Relaxed structures: AgCuF6

Shear strain was applied to AgCuF6 between [1-100] and [0001]. The strain is the decrease of the right angle between them, in hundredths of a radian. Only the atoms relaxed in the strained cells.

AgCuF6 (P312), +1.2% shear strain between [1-100] and [0001], relaxed in r2SCAN (VASP):
8
Lattice="4.2115 0.0254 -2.4315 -4.2115 -0.0254 -2.4315 0.028 4.6921 0" pbc="T T T"
F -1.339 3.451 -3.95
F -0.096 1.228 -3.229
F -2.729 1.222 -3.149
Cu -1.39 2.338 -2.435
F -2.722 3.444 -1.701
F -0.094 3.451 -1.638
F -1.358 1.229 -0.912
Ag 0 0 -0.007

AgCuF6 (P312), +1.2% shear strain between [1-100] and [0001], relaxed in PBEsol (VASP):
8
Lattice="4.2161 0.0253 -2.4342 -4.2161 -0.0253 -2.4342 0.0281 4.6764 0" pbc="T T T"
F -1.34 3.45 -3.965
F -2.743 1.207 -3.157
F -0.089 1.216 -3.237
Cu -1.391 2.33 -2.438
F -2.732 3.44 -1.699
F -0.085 3.45 -1.634
F -1.36 1.217 -0.904
Ag 0 0 -0.006

AgCuF6 (P312), +2.4% shear strain between [1-100] and [0001], relaxed in r2SCAN (VASP):
8
Lattice="4.2115 0.0508 -2.4315 -4.2115 -0.0508 -2.4315 0.0561 4.6921 0" pbc="T T T"
F -1.317 3.446 -3.95
F -0.083 1.222 -3.23
F -2.718 1.208 -3.143
Cu -1.376 2.329 -2.438
F -2.705 3.43 -1.694
F -0.079 3.445 -1.639
F -1.353 1.224 -0.913
Ag 0 0 -0.013

AgCuF6 (P312), +2.4% shear strain between [1-100] and [0001], relaxed in PBEsol (VASP):
8
Lattice="4.2161 0.0506 -2.4342 -4.2161 -0.0506 -2.4342 0.0561 4.6764 0" pbc="T T T"
F -1.316 3.444 -3.965
F -2.733 1.193 -3.151
F -0.076 1.21 -3.238
Cu -1.377 2.321 -2.442
F -2.713 3.425 -1.692
F -0.07 3.444 -1.635
F -1.356 1.212 -0.905
Ag 0 0 -0.011

AgCuF6 (P312), +3.6% shear strain between [1-100] and [0001], relaxed in r2SCAN (VASP) (doubtful: two programs disagree under PBEsol):
8
Lattice="4.2115 0.0761 -2.4315 -4.2115 -0.0761 -2.4315 0.0841 4.6921 0" pbc="T T T"
F -1.295 3.439 -3.949
F -0.069 1.215 -3.232
F -2.707 1.195 -3.138
Cu -1.361 2.321 -2.441
F -2.687 3.416 -1.687
F -0.065 3.439 -1.64
F -1.348 1.219 -0.913
Ag 0 0 -0.019

AgCuF6 (P312), +3.6% shear strain between [1-100] and [0001], relaxed in PBEsol (VASP) (doubtful: two programs disagree under PBEsol):
8
Lattice="4.2161 0.0759 -2.4342 -4.2161 -0.0759 -2.4342 0.0842 4.6764 0" pbc="T T T"
F -1.293 3.439 -3.965
F -0.063 1.205 -3.24
F -2.724 1.178 -3.146
Cu -1.363 2.313 -2.446
F -2.694 3.41 -1.685
F -0.055 3.439 -1.636
F -1.352 1.208 -0.906
Ag 0 0 -0.017
